Trigonal Ga4B3As7 from first principles

Ga4B3As7 was derived from Ga4Al3As7 (R3; itself made from GaAs by substitution) by replacing Al by B.

r2SCAN: meta-GGA DFT (VASP), gave the structure
HSE06: hybrid DFT (VASP), at the r2SCAN geometry
PBEsol: plane-wave DFT (VASP), relaxed for itself

Computing times, on virtual CPUs of a shared Intel Xeon server
Method | k-points | One run
r2SCAN (VASP) | 5×5×5 | not given
r2SCAN (GPAW) | 5×5×5 | 4.4 min on 8 CPUs
PBEsol (VASP) | 5×5×5 | not given
revTPSS (VASP) | 5×5×5 | not given
MS0 (VASP) | 5×5×5 | not given
HSE06 (VASP) | 3×3×3 | not given
One run is the wall time to compute the 14-atom cell from scratch, at fixed geometry with those k-points, plus any analysis of its bands, orbitals and charges, which differs between methods.

The crystal is trigonal (R3). Its primitive cell in extended XYZ format, in Å:
14
Lattice="4.9424 2.8535 3.0527 -4.9424 2.8535 3.0527 0 -5.707 3.0527" pbc="T T T"
B 1.368 1.639 1.754
B 0.735 -2.004 1.754
B -2.103 0.365 1.754
Ga 0 0 8.038
Ga -0.703 2.081 4.726
Ga -1.45 -1.649 4.726
Ga 2.154 -0.431 4.726
As -1.647 -1.52 7.134
As -2.313 0.445 3.876
As 2.14 -0.666 7.134
As 1.542 1.781 3.876
As 0.771 -2.225 3.876
As 0 0 1.309
As -0.493 2.186 7.134

Ga has 4 As at 2.40 to 2.45 Å; B has 4 As at 2.08 to 2.18 Å.

Band gap (eV): r2SCAN gives 1.42, HSE06 gives 1.81, PBEsol gives 1.06
Formation energy (eV/atom): r2SCAN gives −0.187, PBEsol gives −0.083
Volume per atom (Å³): r2SCAN gives 18.45, PBEsol gives 18.31
Harmonic-mean electron mass (m_e): r2SCAN gives 0.309, PBEsol gives 0.305
Harmonic-mean hole mass (m_e): r2SCAN gives 0.19, PBEsol gives 0.18

In r2SCAN the gap is indirect; the valence edge is mainly As p.

At 0 K, the machine-learned potential MACE-MPA-0 finds no imaginary vibration at the zone centre.